Relaxed structures: Sr2CaSnTe4

In Sr2CaSnTe4, one Sn atom in 4 was replaced by Al, Pb or Bi. All runs used one cell of 32 atoms, in which the atoms and the lattice relaxed.

Al substituting for Sn in Sr2CaSnTe4 (P2/m), 1 in 4, spin-polarized, relaxed in r2SCAN:
{"group": "C2/m", "cell": {"a": 16.007, "b": 18.431, "c": 9.253, "beta": 125.27}, "sites": [["Al", "2c", 0, 0, 0.5], ["Ca", "8j", 0.2499, 0.1245, 0.9986], ["Sn", "2d", 0, 0.5, 0.5], ["Sn", "4h", 0, 0.2485, 0.5], ["Sr", "2a", 0, 0, 0], ["Sr", "2b", 0, 0.5, 0], ["Sr", "4g", 0, 0.2461, 0], ["Sr", "8j", 0.2497, 0.3753, 0.4985], ["Te", "4i", 0.2374, 0, 0.7457], ["Te", "4i", 0.246, 0.5, 0.7546], ["Te", "8j", 0.0042, 0.1197, 0.7368], ["Te", "8j", 0.0048, 0.3742, 0.7494], ["Te", "8j", 0.2468, 0.2508, 0.7557]]}

Al substituting for Sn in Sr2CaSnTe4 (P2/m), 1 in 4, spin-polarized, relaxed in PBEsol:
{"group": "C2/m", "cell": {"a": 15.786, "b": 18.145, "c": 9.13, "beta": 125.3}, "sites": [["Al", "2c", 0, 0, 0.5], ["Ca", "8j", 0.2498, 0.1245, 0.9985], ["Sn", "2d", 0, 0.5, 0.5], ["Sn", "4h", 0, 0.2486, 0.5], ["Sr", "2a", 0, 0, 0], ["Sr", "2b", 0, 0.5, 0], ["Sr", "4g", 0, 0.2453, 0], ["Sr", "8j", 0.2495, 0.3752, 0.4984], ["Te", "4i", 0.2358, 0, 0.7441], ["Te", "4i", 0.2457, 0.5, 0.7545], ["Te", "8j", 0.0042, 0.1187, 0.7352], ["Te", "8j", 0.005, 0.374, 0.7494], ["Te", "8j", 0.2465, 0.2508, 0.7557]]}

Al substituting for Sn in Sr2CaSnTe4 (P2/m), 1 in 4, spin-polarized, relaxed in r2SCAN+rVV10:
{"group": "C2/m", "cell": {"a": 15.917, "b": 18.317, "c": 9.202, "beta": 125.28}, "sites": [["Al", "2c", 0, 0, 0.5], ["Ca", "8j", 0.2499, 0.1245, 0.9986], ["Sn", "2d", 0, 0.5, 0.5], ["Sn", "4h", 0, 0.2487, 0.5], ["Sr", "2a", 0, 0, 0], ["Sr", "2b", 0, 0.5, 0], ["Sr", "4g", 0, 0.2458, 0], ["Sr", "8j", 0.2496, 0.3753, 0.4985], ["Te", "4i", 0.2374, 0, 0.7457], ["Te", "4i", 0.2459, 0.5, 0.7546], ["Te", "8j", 0.0042, 0.1196, 0.7366], ["Te", "8j", 0.0048, 0.3742, 0.7494], ["Te", "8j", 0.2467, 0.2508, 0.7556]]}

Al substituting for Sn in Sr2CaSnTe4 (P2/m), 1 in 4, spin-polarized, relaxed in HSE06:
{"group": "C2/m", "cell": {"a": 15.983, "b": 18.391, "c": 9.236, "beta": 125.3}, "sites": [["Al", "2c", 0, 0, 0.5], ["Ca", "8j", 0.2498, 0.1244, 0.9984], ["Sn", "2d", 0, 0.5, 0.5], ["Sn", "4h", 0, 0.2483, 0.5], ["Sr", "2a", 0, 0, 0], ["Sr", "2b", 0, 0.5, 0], ["Sr", "4g", 0, 0.2459, 0], ["Sr", "8j", 0.2496, 0.3753, 0.4983], ["Te", "4i", 0.236, 0, 0.744], ["Te", "4i", 0.2458, 0.5, 0.7542], ["Te", "8j", 0.004, 0.1192, 0.7352], ["Te", "8j", 0.0047, 0.3742, 0.7491], ["Te", "8j", 0.2466, 0.2509, 0.7553]]}

Pb substituting for Sn in Sr2CaSnTe4 (P2/m), 1 in 4, relaxed in r2SCAN:
{"group": "C2/m", "cell": {"a": 16.082, "b": 18.552, "c": 9.302, "beta": 125.21}, "sites": [["Ca", "8j", 0.25, 0.3748, 0.9996], ["Pb", "2c", 0, 0, 0.5], ["Sn", "2d", 0, 0.5, 0.5], ["Sn", "4h", 0, 0.2505, 0.5], ["Sr", "2a", 0, 0, 0], ["Sr", "2b", 0, 0.5, 0], ["Sr", "4g", 0, 0.251, 0], ["Sr", "8j", 0.2499, 0.1251, 0.4996], ["Te", "4i", 0.2462, 0.5, 0.7549], ["Te", "4i", 0.2486, 0, 0.7573], ["Te", "8j", 0.0045, 0.3752, 0.7465], ["Te", "8j", 0.0046, 0.1265, 0.7499], ["Te", "8j", 0.246, 0.2498, 0.7546]]}

Pb substituting for Sn in Sr2CaSnTe4 (P2/m), 1 in 4, relaxed in PBEsol:
{"group": "C2/m", "cell": {"a": 15.855, "b": 18.276, "c": 9.175, "beta": 125.22}, "sites": [["Ca", "8j", 0.25, 0.3749, 0.9996], ["Pb", "2c", 0, 0, 0.5], ["Sn", "2d", 0, 0.5, 0.5], ["Sn", "4h", 0, 0.2504, 0.5], ["Sr", "2a", 0, 0, 0], ["Sr", "2b", 0, 0.5, 0], ["Sr", "4g", 0, 0.2512, 0], ["Sr", "8j", 0.2499, 0.1251, 0.4996], ["Te", "4i", 0.2459, 0.5, 0.7548], ["Te", "4i", 0.2485, 0, 0.7575], ["Te", "8j", 0.0046, 0.3752, 0.7461], ["Te", "8j", 0.0047, 0.1266, 0.7497], ["Te", "8j", 0.2457, 0.2498, 0.7545]]}

Pb substituting for Sn in Sr2CaSnTe4 (P2/m), 1 in 4, relaxed in r2SCAN+rVV10:
{"group": "C2/m", "cell": {"a": 15.988, "b": 18.435, "c": 9.249, "beta": 125.22}, "sites": [["Ca", "8j", 0.25, 0.3749, 0.9997], ["Pb", "2c", 0, 0, 0.5], ["Sn", "2d", 0, 0.5, 0.5], ["Sn", "4h", 0, 0.2505, 0.5], ["Sr", "2a", 0, 0, 0], ["Sr", "2b", 0, 0.5, 0], ["Sr", "4g", 0, 0.2511, 0], ["Sr", "8j", 0.2499, 0.1251, 0.4996], ["Te", "4i", 0.2461, 0.5, 0.7548], ["Te", "4i", 0.2486, 0, 0.7573], ["Te", "8j", 0.0045, 0.3752, 0.7464], ["Te", "8j", 0.0046, 0.1265, 0.7498], ["Te", "8j", 0.2459, 0.2498, 0.7545]]}

Pb substituting for Sn in Sr2CaSnTe4 (P2/m), 1 in 4, relaxed in HSE06:
{"group": "C2/m", "cell": {"a": 16.061, "b": 18.516, "c": 9.287, "beta": 125.24}, "sites": [["Ca", "8j", 0.25, 0.3748, 0.9996], ["Pb", "2c", 0, 0, 0.5], ["Sn", "2d", 0, 0.5, 0.5], ["Sn", "4h", 0, 0.2505, 0.5], ["Sr", "2a", 0, 0, 0], ["Sr", "2b", 0, 0.5, 0], ["Sr", "4g", 0, 0.251, 0], ["Sr", "8j", 0.2499, 0.1251, 0.4996], ["Te", "4i", 0.246, 0.5, 0.7544], ["Te", "4i", 0.2484, 0, 0.757], ["Te", "8j", 0.0044, 0.3752, 0.7459], ["Te", "8j", 0.0045, 0.1265, 0.7493], ["Te", "8j", 0.2457, 0.2498, 0.7541]]}

Bi substituting for Sn in Sr2CaSnTe4 (P2/m), 1 in 4, relaxed in r2SCAN:
{"group": "C2/m", "cell": {"a": 15.99, "b": 18.787, "c": 9.231, "beta": 125.04}, "sites": [["Bi", "2c", 0, 0, 0.5], ["Ca", "8j", 0.25, 0.126, 0.0017], ["Sn", "2d", 0, 0.5, 0.5], ["Sn", "4h", 0, 0.2514, 0.5], ["Sr", "2a", 0, 0, 0], ["Sr", "2b", 0, 0.5, 0], ["Sr", "4g", 0, 0.2525, 0], ["Sr", "8j", 0.2495, 0.1254, 0.4986], ["Te", "4i", 0.2428, 0, 0.7527], ["Te", "4i", 0.2469, 0.5, 0.7554], ["Te", "8j", 0.0046, 0.3765, 0.7474], ["Te", "8j", 0.005, 0.128, 0.7473], ["Te", "8j", 0.2463, 0.2497, 0.7545]]}

Bi substituting for Sn in Sr2CaSnTe4 (P2/m), 1 in 4, relaxed in PBEsol:
{"group": "C2/m", "cell": {"a": 15.803, "b": 18.388, "c": 9.106, "beta": 125.18}, "sites": [["Bi", "2c", 0, 0, 0.5], ["Ca", "8j", 0.2496, 0.3743, 0.9981], ["Sn", "2d", 0, 0.5, 0.5], ["Sn", "4h", 0, 0.2529, 0.5], ["Sr", "2a", 0, 0, 0], ["Sr", "2b", 0, 0.5, 0], ["Sr", "4g", 0, 0.2505, 0], ["Sr", "8j", 0.2494, 0.3746, 0.5007], ["Te", "4i", 0.2432, 0, 0.7523], ["Te", "4i", 0.2462, 0.5, 0.7554], ["Te", "8j", 0.0044, 0.1254, 0.7432], ["Te", "8j", 0.0047, 0.3755, 0.7474], ["Te", "8j", 0.2461, 0.2498, 0.7548]]}

Bi substituting for Sn in Sr2CaSnTe4 (P2/m), 1 in 4, relaxed in r2SCAN+rVV10:
{"group": "C2/m", "cell": {"a": 15.896, "b": 18.678, "c": 9.17, "beta": 125.02}, "sites": [["Bi", "2c", 0, 0, 0.5], ["Ca", "8j", 0.2499, 0.3741, 0.9983], ["Sn", "2d", 0, 0.5, 0.5], ["Sn", "4h", 0, 0.2519, 0.5], ["Sr", "2a", 0, 0, 0], ["Sr", "2b", 0, 0.5, 0], ["Sr", "4g", 0, 0.2522, 0], ["Sr", "8j", 0.2497, 0.1254, 0.4988], ["Te", "4i", 0.2431, 0, 0.7528], ["Te", "4i", 0.2468, 0.5, 0.7553], ["Te", "8j", 0.0046, 0.3764, 0.7473], ["Te", "8j", 0.0049, 0.1277, 0.7464], ["Te", "8j", 0.2463, 0.2498, 0.7545]]}

Bi substituting for Sn in Sr2CaSnTe4 (P2/m), 1 in 4, relaxed in HSE06:
{"group": "C2/m", "cell": {"a": 15.972, "b": 18.75, "c": 9.214, "beta": 125.07}, "sites": [["Bi", "2c", 0, 0, 0.5], ["Ca", "8j", 0.25, 0.3741, 0.9983], ["Sn", "2d", 0, 0.5, 0.5], ["Sn", "4h", 0, 0.2515, 0.5], ["Sr", "2a", 0, 0, 0], ["Sr", "2b", 0, 0.5, 0], ["Sr", "4g", 0, 0.2524, 0], ["Sr", "8j", 0.2496, 0.1254, 0.4987], ["Te", "4i", 0.242, 0, 0.7514], ["Te", "4i", 0.2466, 0.5, 0.7549], ["Te", "8j", 0.0045, 0.3765, 0.7469], ["Te", "8j", 0.0048, 0.1274, 0.7456], ["Te", "8j", 0.2461, 0.2498, 0.7542]]}
